Relaxed structures: Mg4Pt2InAl

Films of Mg4Pt2InAl with (11-20) faces were cut to different thicknesses. Each has the bulk's composition, and bare surfaces. The in-plane lattice was held at the bulk's, and all atoms relaxed.

The (11-20) surface of Mg4Pt2InAl (P-6m2), 4.5 Å film, relaxed in r2SCAN:
16
Lattice="8.476 0 0 0 7.8173 0 0 0 15.2485" pbc="T T F"
In 0 1.738 5.974
Al 4.238 0.791 6.398
Mg 2.708 3.896 6.436
Mg 5.768 3.896 6.436
Mg 1.526 6.546 6.507
Mg 6.95 6.546 6.507
Pt 0 4.2 6.988
Pt 4.238 6.262 7.022
Pt 4.238 2.353 8.227
Pt 0 0.292 8.26
Mg 1.526 2.638 8.741
Mg 6.95 2.638 8.741
Mg 2.708 7.804 8.812
Mg 5.768 7.804 8.812
Al 4.238 4.7 8.85
In 0 5.647 9.274

The (11-20) surface of Mg4Pt2InAl (P-6m2), 4.5 Å film, relaxed in PBEsol:
16
Lattice="8.4356 0 0 0 7.8016 0 0 0 15.2485" pbc="T T F"
In 0 1.732 5.985
Al 4.218 0.796 6.388
Mg 2.693 3.874 6.424
Mg 5.743 3.874 6.424
Mg 1.522 6.544 6.498
Mg 6.913 6.544 6.498
Pt 0 4.202 6.98
Pt 4.218 6.241 7.008
Pt 4.218 2.34 8.24
Pt 0 0.301 8.269
Mg 1.522 2.643 8.75
Mg 6.913 2.643 8.75
Mg 2.693 7.775 8.825
Mg 5.743 7.775 8.825
Al 4.218 4.697 8.861
In 0 5.633 9.264

The (11-20) surface of Mg4Pt2InAl (P-6m2), 6.7 Å film, relaxed in r2SCAN:
24
Lattice="8.476 0 0 0 7.8173 0 0 0 17.497" pbc="T T F"
In 0 1.45 6.232
Mg 1.532 6.544 6.238
Mg 6.944 6.544 6.238
Mg 2.734 3.884 6.407
Mg 5.742 3.884 6.407
Pt 0 4.092 6.59
Al 4.238 1.08 6.659
Pt 4.238 6.382 6.77
Pt 0 0.314 8.749
Pt 4.238 2.483 8.749
Mg 1.452 2.645 8.749
Mg 7.024 2.645 8.749
Al 4.238 4.996 8.749
In 0 5.515 8.749
Mg 2.72 7.654 8.749
Mg 5.756 7.654 8.749
Pt 4.238 6.382 10.727
Al 4.238 1.08 10.838
Pt 0 4.092 10.907
Mg 2.734 3.884 11.09
Mg 5.742 3.884 11.09
In 0 1.45 11.265
Mg 1.532 6.544 11.259
Mg 6.944 6.544 11.259

The (11-20) surface of Mg4Pt2InAl (P-6m2), 6.7 Å film, relaxed in PBEsol:
24
Lattice="8.4356 0 0 0 7.8016 0 0 0 17.497" pbc="T T F"
In 0 1.455 6.241
Mg 1.526 6.535 6.241
Mg 6.91 6.535 6.241
Mg 2.719 3.869 6.395
Mg 5.717 3.869 6.395
Al 4.218 1.072 6.644
Pt 0 4.094 6.586
Pt 4.218 6.359 6.767
Pt 0 0.322 8.749
Pt 4.218 2.461 8.749
Mg 1.451 2.657 8.749
Mg 6.985 2.657 8.749
Al 4.218 4.97 8.749
In 0 5.509 8.749
Mg 2.703 7.636 8.749
Mg 5.733 7.636 8.749
Pt 4.218 6.359 10.731
Al 4.218 1.072 10.853
Pt 0 4.094 10.911
Mg 2.719 3.869 11.102
Mg 5.717 3.869 11.102
In 0 1.455 11.256
Mg 1.526 6.535 11.256
Mg 6.91 6.535 11.256

The (11-20) surface of Mg4Pt2InAl (P-6m2), 9.0 Å film, relaxed in r2SCAN:
32
Lattice="8.476 0 0 0 7.8173 0 0 0 19.7456" pbc="T T F"
In 0 1.602 5.778
Mg 2.755 4.059 6.346
Mg 5.721 4.059 6.346
Mg 1.537 6.682 6.394
Mg 6.939 6.682 6.394
Al 4.238 1.06 6.728
Pt 0 4.093 6.656
Pt 4.238 6.417 6.819
Pt 0 0.14 8.32
Mg 1.506 2.447 8.347
Mg 6.97 2.447 8.347
Pt 4.238 2.51 8.766
Al 4.238 5.062 8.825
Mg 2.729 7.599 8.897
Mg 5.747 7.599 8.897
In 0 5.292 8.988
In 0 1.383 10.758
Mg 2.729 3.69 10.848
Mg 5.747 3.69 10.848
Al 4.238 1.153 10.92
Pt 4.238 6.419 10.98
Pt 0 4.048 11.425
Mg 1.506 6.356 11.398
Mg 6.97 6.356 11.398
Pt 4.238 2.509 12.926
Al 4.238 4.969 13.017
Pt 0 0.184 13.089
Mg 2.755 0.151 13.399
Mg 5.721 0.151 13.399
Mg 1.537 2.773 13.352
Mg 6.939 2.773 13.352
In 0 5.51 13.968

The (11-20) surface of Mg4Pt2InAl (P-6m2), 9.0 Å film, relaxed in PBEsol:
32
Lattice="8.4356 0 0 0 7.8016 0 0 0 19.7456" pbc="T T F"
In 0 1.596 5.818
Mg 2.737 4.035 6.298
Mg 5.699 4.035 6.298
Mg 1.524 6.656 6.393
Mg 6.912 6.656 6.393
Pt 0 4.108 6.649
Al 4.218 1.068 6.711
Pt 4.218 6.396 6.807
Pt 0 0.155 8.323
Mg 1.504 2.473 8.36
Mg 6.932 2.473 8.36
Pt 4.218 2.473 8.793
Al 4.218 5.02 8.802
Mg 2.712 7.587 8.887
Mg 5.724 7.587 8.887
In 0 5.295 8.988
In 0 1.395 10.757
Al 4.218 1.119 10.943
Mg 2.712 3.686 10.859
Mg 5.724 3.686 10.859
Pt 4.218 6.374 10.952
Pt 0 4.055 11.422
Mg 1.504 6.374 11.385
Mg 6.932 6.374 11.385
Pt 4.218 2.495 12.939
Al 4.218 4.968 13.034
Pt 0 0.207 13.097
Mg 2.737 0.134 13.447
Mg 5.699 0.134 13.447
Mg 1.524 2.755 13.352
Mg 6.912 2.755 13.352
In 0 5.497 13.928

The (11-20) surface of Mg4Pt2InAl (P-6m2), 11.2 Å film, relaxed in r2SCAN:
40
Lattice="8.476 0 0 0 7.8173 0 0 0 21.9941" pbc="T T F"
In 0 1.481 6.049
Mg 2.744 3.968 6.436
Mg 5.732 3.968 6.436
Mg 1.543 6.635 6.391
Mg 6.933 6.635 6.391
Pt 0 4.062 6.514
Al 4.238 1.139 6.692
Pt 4.238 6.455 6.848
Pt 0 0.129 8.527
Mg 1.446 2.564 8.638
Mg 7.03 2.564 8.638
In 0 5.303 8.746
Pt 4.238 2.548 8.799
Mg 2.78 7.766 8.83
Mg 5.695 7.766 8.83
Al 4.238 5.094 8.854
In 0 1.239 10.997
Al 4.238 1.254 10.997
Mg 2.774 3.763 10.997
Mg 5.702 3.763 10.997
Pt 0 3.915 10.997
Mg 1.487 6.41 10.997
Mg 6.989 6.41 10.997
Pt 4.238 6.464 10.997
Al 4.238 5.094 13.14
Pt 4.238 2.548 13.195
In 0 5.303 13.248
Mg 2.78 7.766 13.164
Mg 5.695 7.766 13.164
Mg 1.446 2.564 13.356
Mg 7.03 2.564 13.356
Pt 0 0.129 13.467
Pt 4.238 6.455 15.146
Al 4.238 1.139 15.303
Pt 0 4.062 15.48
Mg 2.744 3.968 15.558
Mg 5.732 3.968 15.558
Mg 1.543 6.635 15.603
Mg 6.933 6.635 15.603
In 0 1.481 15.945

The (11-20) surface of Mg4Pt2InAl (P-6m2), 11.2 Å film, relaxed in PBEsol:
40
Lattice="8.4356 0 0 0 7.8016 0 0 0 21.9941" pbc="T T F"
In 0 1.483 6.069
Mg 2.729 3.955 6.423
Mg 5.707 3.955 6.423
Mg 1.532 6.618 6.386
Mg 6.904 6.618 6.386
Pt 0 4.067 6.51
Al 4.218 1.143 6.678
Pt 4.218 6.437 6.847
Pt 0 0.137 8.532
Mg 1.444 2.571 8.639
Mg 6.992 2.571 8.639
In 0 5.298 8.748
Pt 4.218 2.533 8.807
Mg 2.758 7.75 8.825
Mg 5.677 7.75 8.825
Al 4.218 5.075 8.855
In 0 1.239 10.997
Al 4.218 1.238 10.997
Mg 2.753 3.746 10.997
Mg 5.682 3.746 10.997
Pt 0 3.908 10.997
Mg 1.483 6.396 10.997
Pt 4.218 6.445 10.997
Mg 6.953 6.396 10.997
Al 4.218 5.075 13.139
Pt 4.218 2.533 13.187
In 0 5.298 13.246
Mg 2.758 7.75 13.169
Mg 5.677 7.75 13.169
Mg 1.444 2.571 13.355
Mg 6.992 2.571 13.355
Pt 0 0.137 13.462
Pt 4.218 6.437 15.147
Al 4.218 1.143 15.316
Pt 0 4.067 15.484
Mg 2.729 3.955 15.571
Mg 5.707 3.955 15.571
Mg 1.532 6.618 15.608
Mg 6.904 6.618 15.608
In 0 1.483 15.925
